Relaxed structures: ScSb3Se2Te4

In a sheet of ScSb3Se2Te4, one Sb atom in 6 (site 2 of 3) was replaced by Ti or Sn. All runs used one cell of 20 atoms, in which the atoms and the in-plane lattice relaxed.

Ti substituting for Sb (site 2 of 3) in a sheet of ScSb3Se2Te4, 1 in 6, spin-polarized, relaxed in PBE (VASP):
20
Lattice="0 -8.2386 0 7.4027 4.1193 0 0 0 19.982" pbc="T T F"
Te 2.278 -4.118 6.561
Te 2.278 -0.001 6.561
Te 6.226 2.06 6.603
Te 6.189 -2.06 6.662
Sb 3.692 -2.06 8.005
Sb 3.754 2.06 8.038
Sc 7.291 -4.159 8.47
Sc 7.291 0.04 8.47
Se 1.043 -6.179 9.906
Se 0.99 -2.06 9.974
Se 5.164 -4.262 10.102
Se 5.164 0.142 10.102
Ti 6.256 2.06 11.44
Sb 6.305 -2.06 11.815
Sb 2.509 -4.107 11.915
Sb 2.509 -0.012 11.915
Te 3.961 2.06 13.346
Te 0.004 -3.939 13.376
Te 0.004 -0.181 13.376
Te 3.742 -2.06 13.603

Sn substituting for Sb (site 2 of 3) in a sheet of ScSb3Se2Te4, 1 in 6, relaxed in PBE (VASP):
20
Lattice="0 -8.3087 0 7.3772 4.1544 0 0 0 19.982" pbc="T T F"
Te 2.3 -4.152 6.523
Te 2.3 -0.002 6.523
Te 6.239 -2.077 6.591
Te 6.242 2.077 6.576
Sb 3.741 -2.077 8.001
Sb 3.762 2.077 7.991
Sc 7.308 -4.154 8.395
Sc 7.308 0 8.395
Se 1.065 -6.232 9.895
Se 1.044 -2.077 9.907
Se 5.095 -4.179 9.958
Se 5.095 0.025 9.958
Sb 6.239 -2.077 11.694
Sn 6.199 2.077 11.692
Sb 2.455 -4.146 11.944
Sb 2.455 -0.009 11.944
Te 0.059 -4.165 13.547
Te 0.059 0.011 13.547
Te 3.731 -2.077 13.59
Te 3.691 2.077 13.567
